Relaxed structures: Cu

In pure Cu, every Cu atom was replaced by Ni or Ag. Each began in the structure of Cu, and the atoms and the lattice relaxed within its symmetry.

Cu (P63/mmc), relaxed in LDA (CP2K):
{"group": "P6_3/mmc", "cell": {"a": 2.505, "c": 4.094}, "sites": [["Cu", "2c", "1/3", "2/3", 0.25]]}
